Triclinic K14Ni2O9 from first principles

The starting structure is that of Na14Mn2O9 (P3), with Mn replaced by Ni, and Na replaced by K.

VASP relaxed the atoms and the lattice in PBE+U, with PBE PAW potentials (O, K_sv, Ni_pv), a 520 eV cutoff, Gaussian smearing of 0.05 eV, U = 6.2 eV on Ni d and 4×4×2 k-points along the computed cell's own vectors. r2SCAN was run once at that geometry, with no U, from the same starting spins. The spins are collinear and spin–orbit coupling is left out, so no moment has an orbital part. An atom's moment is the part within a sphere round it, so the atoms' moments needn't add up to the cell's. In a test, such moments on V to Ni lay typically 0.2 to 0.4 μB from measured ordered moments. In a test, a search of spin orders like the one below ended with antiparallel spins for three in four known antiferromagnets, and with parallel ones for seven in eight ferromagnets.

Computing times, on virtual CPUs of a shared server
Method | k-points | Work | Runs | Total CPU time
PBE+U (VASP) | 4×4×2 | 1 cell of 25 atoms, relaxed | 9 | 14 h
r2SCAN (VASP) | 4×4×2 | 1 cell of 25 atoms, fixed geometry | 1 | 5.4 h
A total includes any relaxation, mostly from another method's geometry, and further runs for band edges, spin states, other properties or references, whose cells and meshes can differ.

The relaxed crystal lies within 0.1 Å of the higher symmetry P-3. In a test of crystals so near a higher symmetry, about one in twenty had stopped over 1 meV per atom short of its minimum. The PBE+U formation energy is against the pure elements, each relaxed by the same method but with no U on Ni. It includes the fitted corrections of Wang et al. (2021) that the Materials Project uses: −0.687 eV for each O and −2.541 eV for each Ni. In a test on known compounds, such values lay typically 0.05 eV per atom from measured enthalpies, and over 0.18 in one case of ten. It doesn't show whether the crystal is stable against other compounds.

The crystal is triclinic (P1). Its 25-atom cell in fractional coordinates:
a, b, c = 7.499, 7.507, 10.694 Å; α, β, γ = 90.14°, 90.2°, 119.66°
O 0.3343 0.6685 0.0733
O 0.6677 0.3342 0.9295
O 0.0006 0.0008 0.9981
O 0.9088 0.6113 0.6646
O 0.3873 0.2986 0.6647
O 0.701 0.0892 0.665
O 0.0842 0.3817 0.334
O 0.6126 0.7011 0.3324
O 0.2993 0.9112 0.3324
K 0.0003 0.9992 0.2488
K 0.9998 0.9996 0.7474
K 0.0658 0.382 0.5942
K 0.6137 0.6832 0.5944
K 0.3164 0.9325 0.5939
K 0.9292 0.6154 0.4041
K 0.3839 0.3144 0.4043
K 0.6837 0.0664 0.4034
K 0.6642 0.6407 0.0953
K 0.3629 0.0252 0.0966
K 0.9753 0.3357 0.095
K 0.3338 0.3586 0.9046
K 0.6414 0.9759 0.9039
K 0.0251 0.6664 0.9048
Ni 0.3329 0.6666 0.2683
Ni 0.6664 0.3336 0.7314

Spin moments in μB, in the same order of atoms:
PBE+U: 0.03 0.04 0.00 0.03 0.03 0.03 0.03 0.03 0.03 0.00 0.00 0.00 0.00 0.00 0.00 0.00 0.00 0.00 0.00 0.00 0.00 0.00 0.00 1.78 1.79
r2SCAN: 0.07 0.11 0.00 0.10 0.10 0.10 0.05 0.07 0.07 0.00 0.00 0.00 0.00 0.00 0.00 0.00 0.00 0.00 0.00 0.00 0.00 0.00 0.00 1.63 1.58

Net spin moment of the 25-atom cell: PBE+U gives 4.00 μB, r2SCAN gives 4.06 μB
Formation energy: PBE+U gives −1.236 eV/atom
Volume: PBE+U gives 20.92 Å³ per atom

In PBE+U the state given has parallel spins, and a gap at the computed k-points. Its spins started with sizes of 3 μB on Ni. The crystal was first relaxed from a start with parallel spins, and one other pattern of signs was then tried at that geometry. The first state was taken further. The other had antiparallel spins that cancel, and lay 5 meV per atom of Ni above it. So small a difference leaves the true order open. While the symmetry was kept, the lowest of these states had partly filled d levels and no gap. So it was relaxed again with no symmetry, which lets the d orbitals fill otherwise. That lowered it by 84 meV per atom, and gave the structure and values here. The orders weren't compared again. Any distortions of under 0.02 Å were then averaged out. The crystal started in the space group P3 and ended in P1. That change may belong to this one state at 0 K, and need not be seen in a sample.